Relaxed structures: ZrVMo2N4

The Zr and Mo atoms of ZrVMo2N4 were arranged in different patterns on the sites that they share. All patterns used one cell of 16 atoms with 6 of these sites, and the atoms and the lattice relaxed.

ZrVMo2N4 (P2/m), P2/m order with 44% unlike pairs, relaxed in r2SCAN:
{"group": "P2/m", "cell": {"a": 4.976, "b": 2.911, "c": 5.642, "beta": 90.08}, "sites": [["Mo", "1e", 0.5, 0.5, 0], ["Mo", "1h", 0.5, 0.5, 0.5], ["N", "2m", 0.3371, 0, 0.2393], ["N", "2n", 0.1647, 0.5, 0.7705], ["V", "1a", 0, 0, 0], ["Zr", "1c", 0, 0, 0.5]]}

ZrVMo2N4 (P2/m), P2/m order with 44% unlike pairs, relaxed in PBEsol:
{"group": "P2/m", "cell": {"a": 4.944, "b": 2.878, "c": 5.626, "beta": 90.02}, "sites": [["Mo", "1e", 0.5, 0.5, 0], ["Mo", "1h", 0.5, 0.5, 0.5], ["N", "2m", 0.3374, 0, 0.7594], ["N", "2n", 0.1666, 0.5, 0.2306], ["V", "1a", 0, 0, 0], ["Zr", "1c", 0, 0, 0.5]]}

ZrVMo2N4 (P2/m), P2/m order with 44% unlike pairs, relaxed in r2SCAN+rVV10:
{"group": "P2/m", "cell": {"a": 4.964, "b": 2.903, "c": 5.636, "beta": 90.07}, "sites": [["Mo", "1e", 0.5, 0.5, 0], ["Mo", "1h", 0.5, 0.5, 0.5], ["N", "2m", 0.3371, 0, 0.2394], ["N", "2n", 0.1646, 0.5, 0.7706], ["V", "1a", 0, 0, 0], ["Zr", "1c", 0, 0, 0.5]]}

ZrVMo2N4 (P2/m), P2/m order with 67% unlike pairs, relaxed in r2SCAN:
{"group": "P2/m", "cell": {"a": 4.973, "b": 2.902, "c": 5.643, "beta": 90.15}, "sites": [["Mo", "1c", 0, 0, 0.5], ["Mo", "1e", 0.5, 0.5, 0], ["N", "2m", 0.3232, 0, 0.2348], ["N", "2n", 0.1554, 0.5, 0.7661], ["V", "1a", 0, 0, 0], ["Zr", "1h", 0.5, 0.5, 0.5]]}

ZrVMo2N4 (P2/m), P2/m order with 67% unlike pairs, relaxed in PBEsol:
{"group": "P2/m", "cell": {"a": 4.938, "b": 2.872, "c": 5.623, "beta": 90.08}, "sites": [["Mo", "1c", 0, 0, 0.5], ["Mo", "1e", 0.5, 0.5, 0], ["N", "2m", 0.3218, 0, 0.2353], ["N", "2n", 0.1554, 0.5, 0.7645], ["V", "1a", 0, 0, 0], ["Zr", "1h", 0.5, 0.5, 0.5]]}

ZrVMo2N4 (P-1), relaxed in PBEsol:
{"group": "P-1", "cell": {"a": 5.725, "b": 5.725, "c": 6.295, "alpha": 62.98, "beta": 77.05, "gamma": 60.47}, "sites": [["Mo", "1f", 0.5, 0, 0.5], ["Mo", "1g", 0, 0.5, 0.5], ["Mo", "2i", 0.4951, 0.7393, 0.9978], ["N", "2i", 0.1607, 0.53, 0.7721], ["N", "2i", 0.1641, 0.0433, 0.7639], ["N", "2i", 0.3216, 0.4602, 0.2447], ["N", "2i", 0.3333, 0.972, 0.2304], ["V", "2i", 0.0111, 0.7494, 0.0021], ["Zr", "1b", 0, 0, 0.5], ["Zr", "1h", 0.5, 0.5, 0.5]]}

ZrVMo2N4 (P-1), relaxed in r2SCAN+rVV10:
{"group": "P-1", "cell": {"a": 5.748, "b": 5.76, "c": 6.298, "alpha": 62.96, "beta": 77.19, "gamma": 61.16}, "sites": [["Mo", "1f", 0.5, 0, 0.5], ["Mo", "1g", 0, 0.5, 0.5], ["Mo", "2i", 0.4888, 0.7378, 0.9967], ["N", "2i", 0.1626, 0.0473, 0.7642], ["N", "2i", 0.1634, 0.5325, 0.7747], ["N", "2i", 0.3212, 0.456, 0.2462], ["N", "2i", 0.3313, 0.9705, 0.2275], ["V", "2i", 0.0212, 0.7492, 0.0032], ["Zr", "1b", 0, 0, 0.5], ["Zr", "1h", 0.5, 0.5, 0.5]]}

ZrVMo2N4 (P2/m), P2/m order with 22% unlike pairs, relaxed in r2SCAN:
{"group": "P2/m", "cell": {"a": 4.993, "b": 2.9, "c": 5.643, "beta": 90.13}, "sites": [["Mo", "1c", 0, 0, 0.5], ["Mo", "1h", 0.5, 0.5, 0.5], ["N", "2m", 0.3233, 0, 0.2531], ["N", "2n", 0.1539, 0.5, 0.7556], ["V", "1a", 0, 0, 0], ["Zr", "1e", 0.5, 0.5, 0]]}

ZrVMo2N4 (P2/m), P2/m order with 22% unlike pairs, relaxed in PBEsol:
{"group": "P2/m", "cell": {"a": 4.951, "b": 2.871, "c": 5.631, "beta": 90.16}, "sites": [["Mo", "1c", 0, 0, 0.5], ["Mo", "1h", 0.5, 0.5, 0.5], ["N", "2m", 0.3229, 0, 0.2549], ["N", "2n", 0.1541, 0.5, 0.7538], ["V", "1a", 0, 0, 0], ["Zr", "1e", 0.5, 0.5, 0]]}
